Computed properties of La3Y5Bi4As2Te2 (Cm)

La3Y5Bi4As2Te2 was modelled from La4Bi2AsTe (P2/m) by replacing 62.5% of the La by Y in an ordered pattern.

We optimised the atoms and lattice with plane-wave r2SCAN in our DFT code, keeping the symmetry. For comparison we relaxed it with PBEsol (our DFT code) and the machine-learned potential MACE-MPA-0.

Computing times, on virtual CPUs of a shared Intel Xeon server
Method | k-points | One run
r2SCAN (our DFT code) | 4×4×4 | 2.6 min on 4 CPUs
r2SCAN (VASP) | 4×4×4 | not given
PBEsol (our DFT code) | 4×4×4 | 2.7 min on 2 CPUs
r2SCAN+D3(BJ) (our DFT code) | 4×4×4 | 5.6 min on 2 CPUs
HSEsol (our DFT code) | 4×4×4 | 4.5 min on 8 CPUs
HSE06 (our DFT code) | 4×4×4 | 5.1 min on 8 CPUs
MACE-MPA-0 | n/a | under 1 s on 1 CPU
One run is the wall time to compute the 16-atom cell from scratch, at fixed geometry with those k-points, plus any analysis of its bands, orbitals and charges, which differs between methods.

The density of states is a broadened average over interpolated bands, and can be 20% or more from the value at the Fermi level itself.

The crystal is monoclinic (Cm). Its primitive cell in fractional coordinates:
a, b, c = 8.892, 8.892, 8.912 Å; α, β, γ = 119.9°, 119.9°, 59.9°
As 0.0042 0.4953 0.9957
As 0.4953 0.0042 0.9957
Te 0.0056 0.0056 0.5046
Te 0.4998 0.4998 0.4997
Y 0.2511 0.2511 0.7685
Y 0.2426 0.7405 0.2365
Y 0.7405 0.2426 0.2365
Y 0.257 0.7594 0.7615
Y 0.7594 0.257 0.7615
La 0.7497 0.7497 0.7638
La 0.7497 0.7497 0.2378
La 0.2498 0.2498 0.2344
Bi 0.9998 0.9998 0.9999
Bi 0.4958 0.4958 0.9944
Bi 0.4948 0.0049 0.5047
Bi 0.0049 0.4948 0.5047

Method | Formation energy (eV/atom) | Volume per atom (Å³) | Bulk modulus (GPa) | Density of states within 0.4 eV of E_F (states/eV per atom)
r2SCAN | −1.462 | 31.17 | n/a | 0.32
PBEsol | −1.247 | 29.88 | n/a | 0.34
MACE-MPA-0 | −1.225 | 31.16 | 55 | n/a

It has no band gap in r2SCAN. It has none in HSEsol or HSE06 either.

At 0 K, MACE-MPA-0 finds no imaginary vibration at the zone centre. Its r2SCAN energy of mixing from La4Bi2AsTe and Y4Bi2AsTe in the P2/m structure is +23 meV/atom.